Computed properties of CuSnBiTe3 (P21/m)

The starting structure is a calculated one from the Alexandria database (agm005033065).

The geometry is from r2SCAN (our DFT code, 500 eV cutoff) under symmetry constraints. Values from PBEsol (our DFT code) and the machine-learned potential PET-OMAD-S follow a separate relaxation.

Computing times, on virtual CPUs of a shared AMD EPYC server
Method | k-points | One run
r2SCAN (our DFT code) | 4×8×4 | 1.9 min on 2 CPUs
r2SCAN (VASP) | 4×8×4 | not given
PBEsol (our DFT code) | 4×8×4 | 96 s on 2 CPUs
r2SCAN+SOC (our DFT code) | 4×8×4 | 1.9 min on 6 CPUs
HSE06 (our DFT code) | 2×4×2 | 1.9 min on 2 CPUs
sX-LDA (VASP) | 2×4×2 | not given
PET-OMAD-S | n/a | under 1 s on 1 CPU
One run is the wall time to compute the 12-atom cell from scratch, at fixed geometry with those k-points, plus any analysis of its bands, orbitals and charges, which differs between methods.

The density of states is a broadened average over interpolated bands, and can be 20% or more from the value at the Fermi level itself.

{"space_group": "P21/m (No. 11)", "abc_angstrom": [9.279, 4.332, 9.876], "angles": [90, 104.86, 90], "sites": [["Cu", "2e", 0.4312, 0.25, 0.4847], ["Sn", "2e", 0.3424, 0.25, 0.8257], ["Te", "2e", 0.929, 0.25, 0.1785], ["Te", "2e", 0.7206, 0.25, 0.5139], ["Te", "2e", 0.4153, 0.25, 0.1403], ["Bi", "2e", 0.1566, 0.75, 0.1716]]}

Property | Method and value
Formation energy (eV/atom) | r2SCAN gives −0.162, PBEsol gives −0.140, PET-OMAD-S gives −0.148
Volume per atom (Å³) | r2SCAN gives 31.97, PBEsol gives 29.42, PET-OMAD-S gives 29.34
Bulk modulus (GPa) | PBEsol gives 30, PET-OMAD-S gives 33
Density of states within 0.4 eV of E_F (states/eV per atom) | r2SCAN gives 0.22, PBEsol gives 0.26
Shear modulus (GPa) | PBEsol gives 14, PET-OMAD-S gives 15
Debye temperature from elasticity (K) | PBEsol gives 151, PET-OMAD-S gives 154
Highest phonon at Γ (cm⁻¹) | PBEsol gives 220, PET-OMAD-S gives 198

It has no band gap in r2SCAN, and the states at the Fermi level are mainly Te p, Bi p and Sn p.

At 0 K, PBEsol finds no imaginary vibration at the zone centre.